Relaxed structures: Sn4PtS9Se

The amount of Pb in Sn4PtS9Se was varied, by putting it in place of one Sn atom (site 4 of 4) in cells of 30 and 15 atoms. In each cell the atoms and the lattice relaxed.

Sn4PtS9Se (Cm), relaxed in rVV10 (our DFT code):
{"group": "Cm", "cell": {"a": 22.432, "b": 3.745, "c": 8.673, "beta": 107.55}, "sites": [["Pt", "2a", 0.1008, 0.5, 0.7976], ["S", "2a", 0.0862, 0.5, 0.0648], ["S", "2a", 0.1156, 0.5, 0.5313], ["S", "2a", 0.1754, 0, 0.8808], ["S", "2a", 0.2148, 0, 0.318], ["S", "2a", 0.2869, 0.5, 0.6944], ["S", "2a", 0.3131, 0.5, 0.1152], ["S", "2a", 0.3869, 0, 0.4884], ["S", "2a", 0.4136, 0, 0.9114], ["S", "2a", 0.4857, 0.5, 0.2852], ["Se", "2a", 0.0207, 0, 0.7045], ["Sn", "2a", 0.0002, 0, 0.9994], ["Sn", "2a", 0.2009, 0, 0.6069], ["Sn", "2a", 0.3001, 0.5, 0.4053], ["Sn", "2a", 0.3992, 0, 0.1969]]}

Sn4PtS9Se (Cm), relaxed in rev-vdW-DF2 (CP2K):
{"group": "Cm", "cell": {"a": 22.341, "b": 3.741, "c": 8.624, "beta": 108.24}, "sites": [["Pt", "2a", 0.1011, 0.5, 0.7986], ["S", "2a", 0.0874, 0.5, 0.0656], ["S", "2a", 0.1147, 0.5, 0.5321], ["S", "2a", 0.175, 0, 0.8843], ["S", "2a", 0.2139, 0, 0.3174], ["S", "2a", 0.2879, 0.5, 0.6985], ["S", "2a", 0.3116, 0.5, 0.1119], ["S", "2a", 0.3879, 0, 0.4898], ["S", "2a", 0.4128, 0, 0.9066], ["S", "2a", 0.4862, 0.5, 0.2853], ["Se", "2a", 0.0213, 0, 0.7026], ["Sn", "2a", 0.0005, 0, 0.997], ["Sn", "2a", 0.2009, 0, 0.6096], ["Sn", "2a", 0.3001, 0.5, 0.4062], ["Sn", "2a", 0.3988, 0, 0.1944]]}

Pb substituting for Sn (site 4 of 4) in Sn4PtS9Se (Cm), 12.5% Pb, relaxed in HSE06+D3 (VASP):
30
Lattice="0 7.3159 -0.0002 2.0075 0.0003 -8.517 -11.1364 -1.8289 0.1667" pbc="T T T"
Sn 1.993 3.666 -8.499
Sn 1.994 7.308 -8.498
S -7.432 3.658 -7.71
S -7.479 0.001 -7.648
S -2.083 3.657 -7.353
S -2.087 0.002 -7.349
Pt -0.641 1.829 -6.751
Pt -0.646 5.488 -6.746
Se 0.897 -0.002 -6.071
Se 0.897 3.66 -6.072
S -4.93 1.832 -5.739
S -4.93 5.485 -5.74
Sn -3.252 0.001 -5.093
Sn -3.247 3.658 -5.101
S -1.551 1.829 -4.561
S -1.557 5.488 -4.557
S -7.535 0 -4.007
S -7.579 3.658 -3.958
Sn -5.866 1.836 -3.368
Sn -5.865 5.48 -3.369
S -4.194 0.001 -2.73
S -4.182 3.658 -2.741
S -10.251 1.881 -2.182
S -10.251 5.435 -2.181
Sn -8.508 3.658 -1.562
Pb -8.498 0 -1.55
S -6.76 1.888 -0.974
S -6.76 5.428 -0.975
S -1.738 1.829 -0.435
S -1.749 5.487 -0.425

Pb substituting for Sn (site 4 of 4) in Sn4PtS9Se (Cm), 12.5% Pb, relaxed in rVV10 (our DFT code):
30
Lattice="0.0003 7.5309 0.0006 2.3069 -0.0005 -8.3641 -11.2217 -1.8832 0.5351" pbc="T T T"
Sn 2.29 3.774 -8.341
Sn 2.291 7.521 -8.34
S -1.903 0.001 -7.18
S -7.173 3.764 -7.164
S -1.897 3.764 -7.184
S -7.23 -0.001 -7.081
Pt -0.421 1.881 -6.556
Pt -0.427 5.649 -6.549
Se 1.153 -0.003 -5.85
Se 1.152 3.767 -5.852
S -4.826 1.884 -5.528
S -4.826 5.646 -5.528
Sn -3.108 0.002 -4.865
Sn -3.104 3.763 -4.876
S -1.365 1.883 -4.317
S -1.374 5.647 -4.312
S -7.523 -0.001 -3.752
S -7.572 3.765 -3.689
Sn -5.797 1.89 -3.097
Sn -5.796 5.64 -3.098
S -4.074 3.764 -2.458
S -4.09 0 -2.44
S -10.303 1.946 -1.86
S -10.303 5.584 -1.859
Pb -8.492 -0.001 -1.198
Sn -8.507 3.765 -1.216
S -6.687 1.958 -0.632
S -6.686 5.572 -0.632
S -1.789 1.882 -0.442
S -1.802 5.649 -0.429

Pb substituting for Sn (site 4 of 4) in Sn4PtS9Se (Cm), 12.5% Pb, relaxed in r2SCAN+D3(BJ) (our DFT code):
30
Lattice="0.0001 7.348 0.0001 2.0973 -0.0001 -8.4188 -11.1089 -1.8371 0.2886" pbc="T T T"
Sn 2.084 3.682 -8.399
Sn 2.084 7.34 -8.398
S -7.304 3.674 -7.477
S -7.357 0 -7.406
S -2.026 0.001 -7.262
S -2.021 3.673 -7.267
Pt -0.566 1.836 -6.653
Pt -0.571 5.512 -6.647
Se 0.982 -0.003 -5.963
Se 0.981 3.676 -5.964
S -4.877 1.839 -5.64
S -4.877 5.509 -5.641
Sn -3.191 0.001 -4.989
Sn -3.187 3.673 -4.999
S -1.483 1.837 -4.448
S -1.49 5.511 -4.443
S -7.492 0 -3.903
S -7.538 3.674 -3.848
Sn -5.812 1.844 -3.255
Sn -5.811 5.504 -3.255
S -4.134 0 -2.61
S -4.12 3.673 -2.624
S -10.217 1.894 -2.068
S -10.217 5.454 -2.067
Pb -8.451 0 -1.421
Sn -8.463 3.674 -1.435
S -6.696 1.903 -0.844
S -6.695 5.445 -0.844
S -1.747 1.837 -0.449
S -1.757 5.512 -0.438

Pb substituting for Sn (site 4 of 4) in Sn4PtS9Se (Cm), 12.5% Pb, relaxed in rev-vdW-DF2 (CP2K):
30
Lattice="0.0003 7.5236 0.0005 2.3513 -0.0004 -8.3009 -11.1713 -1.8814 0.6036" pbc="T T T"
Sn 2.322 3.771 -8.255
Sn 2.323 7.514 -8.253
S -1.83 0.001 -7.131
S -1.824 3.76 -7.136
S -7.084 3.76 -7.008
S -7.139 -0.001 -6.929
Pt -0.38 1.879 -6.5
Pt -0.386 5.643 -6.493
Se 1.17 -0.003 -5.784
Se 1.169 3.764 -5.786
S -4.782 1.882 -5.483
S -4.781 5.641 -5.483
Sn -3.054 0.001 -4.824
Sn -3.051 3.76 -4.836
S -1.309 1.881 -4.275
S -1.317 5.642 -4.271
S -7.488 0 -3.673
S -7.534 3.762 -3.617
Sn -5.749 1.888 -3.041
Sn -5.747 5.635 -3.041
S -4.036 0.001 -2.388
S -4.021 3.76 -2.406
S -10.247 1.94 -1.773
S -10.247 5.584 -1.772
Pb -8.436 0 -1.107
Sn -8.453 3.762 -1.128
S -6.623 1.953 -0.559
S -6.622 5.57 -0.559
S -1.802 1.88 -0.431
S -1.814 5.643 -0.42

Pb substituting for Sn (site 4 of 4) in Sn4PtS9Se (Cm), 25% Pb, relaxed in HSE06+D3 (VASP):
15
Lattice="0 3.6689 0 -2.0391 0 8.5313 11.1524 -1.8345 -0.2054" pbc="T T T"
Sn 11.123 1.834 -0.174
S 1.65 1.834 0.703
S 7.05 1.834 0.977
Pt 8.487 0 1.58
Se 10.024 1.834 2.255
S 4.205 0 2.587
Sn 5.881 1.834 3.23
S 7.574 0 3.768
S 1.578 1.834 4.333
Sn 3.263 0 4.957
S 4.941 1.834 5.588
S -1.199 0 6.185
Pb 0.606 1.834 6.804
S 2.406 0 7.368
S 7.355 0 7.913

Pb substituting for Sn (site 4 of 4) in Sn4PtS9Se (Cm), 25% Pb, relaxed in rVV10 (our DFT code):
15
Lattice="0 3.7806 0 -2.3661 0 8.3476 11.2564 -1.8903 -0.6036" pbc="T T T"
Sn 11.224 1.89 -0.562
S 7.035 1.89 0.596
S 1.687 1.89 0.753
Pt 8.503 0 1.229
Se 10.074 1.89 1.93
S 4.097 0 2.235
Sn 5.809 1.89 2.899
S 7.543 0 3.461
S 1.359 1.89 4.032
Sn 3.105 0 4.667
S 4.821 1.89 5.31
S -1.501 0 5.961
Pb 0.381 1.89 6.606
S 2.274 0 7.153
S 7.078 0 7.336

Pb substituting for Sn (site 4 of 4) in Sn4PtS9Se (Cm), 25% Pb, relaxed in r2SCAN+D3(BJ) (our DFT code):
15
Lattice="0 3.6847 0 -2.1342 0 8.4299 11.1312 -1.8424 -0.3323" pbc="T T T"
Sn 11.102 1.842 -0.298
S 1.656 1.842 0.726
S 6.999 1.842 0.838
Pt 8.449 0 1.454
Se 9.995 1.842 2.14
S 4.141 0 2.458
Sn 5.825 1.842 3.105
S 7.525 0 3.656
S 1.503 1.842 4.212
Sn 3.199 0 4.845
S 4.885 1.842 5.479
S -1.292 0 6.076
Pb 0.533 1.842 6.71
S 2.361 0 7.276
S 7.229 0 7.674

Pb substituting for Sn (site 4 of 4) in Sn4PtS9Se (Cm), 25% Pb, relaxed in rev-vdW-DF2 (CP2K):
15
Lattice="0 3.7789 0 -2.4184 0 8.2748 11.2042 -1.8894 -0.6826" pbc="T T T"
Sn 11.16 1.889 -0.615
S 7.012 1.889 0.502
S 1.684 1.889 0.776
Pt 8.446 0 1.144
Se 9.992 1.889 1.855
S 4.042 0 2.135
Sn 5.763 1.889 2.797
S 7.499 0 3.359
S 1.291 1.889 3.969
Sn 3.052 0 4.578
S 4.772 1.889 5.216
S -1.542 0 5.913
Pb 0.336 1.889 6.556
S 2.236 0 7.08
S 6.963 0 7.197
